Crystal record: NbV3Ni8 (Immm)

NbV3Ni8 was modelled from NbNi2 (I4/mmm) by replacing 75% of the Nb by V in an ordered pattern.

Method
Our DFT code relaxed the cell in r2SCAN, with our DFT code's soft PAW datasets, plane waves to 500 eV, Gaussian smearing of 0.1 eV. That geometry also served for rVV10 (VASP). A copy was also relaxed with PBEsol (our DFT code) and the machine-learned potential PET-OMat-S.

Computing times, on virtual CPUs of a shared AMD EPYC server
Method | k-points | One run
r2SCAN (our DFT code) | 7×7×7 | 1.9 min on 1 CPU
PBEsol (our DFT code) | 7×7×7 | 83 s on 1 CPU
rVV10 (VASP) | 7×7×7 | not given
PET-OMat-S | n/a | under 1 s on 1 CPU
One run is the wall time to compute the 12-atom cell from scratch, at fixed geometry with those k-points, plus any analysis of its bands, orbitals and charges, which differs between methods.

The properties listed below are for a state with no moment on Ni. The density of states is a broadened average over interpolated bands, and can be 20% or more from the value at the Fermi level itself.

Properties
Property | Method and value
Formation energy (eV/atom) | r2SCAN gives −0.193, PBEsol gives −0.223, PET-OMat-S gives −0.201
Volume per atom (Å³) | r2SCAN gives 11.73, PBEsol gives 11.60, PET-OMat-S gives 12.03
Bulk modulus (GPa) | PBEsol gives 229, PET-OMat-S gives 196
Density of states within 0.4 eV of E_F (states/eV per atom) | r2SCAN gives 0.65, PBEsol gives 0.76, rVV10 gives 0.78

It has no band gap in r2SCAN, and the states at the Fermi level are mainly V d and Ni d.

Stability
At 0 K, r2SCAN finds it unstable, with imaginary vibration at the zone centre (down to 67i cm⁻¹).

Structure
{"space_group": "Immm (No. 71)", "abc_angstrom": [4.283, 7.661, 8.577], "angles": [90, 90, 90], "sites": [["Ni", "8l", 0, 0.334, 0.2418], ["Ni", "4g", 0, 0.1659, 0], ["Ni", "4h", 0, 0.1612, 0.5], ["V", "4i", 0, 0, 0.2532], ["Nb", "2b", 0.5, 0, 0], ["V", "2d", 0, 0.5, 0]]}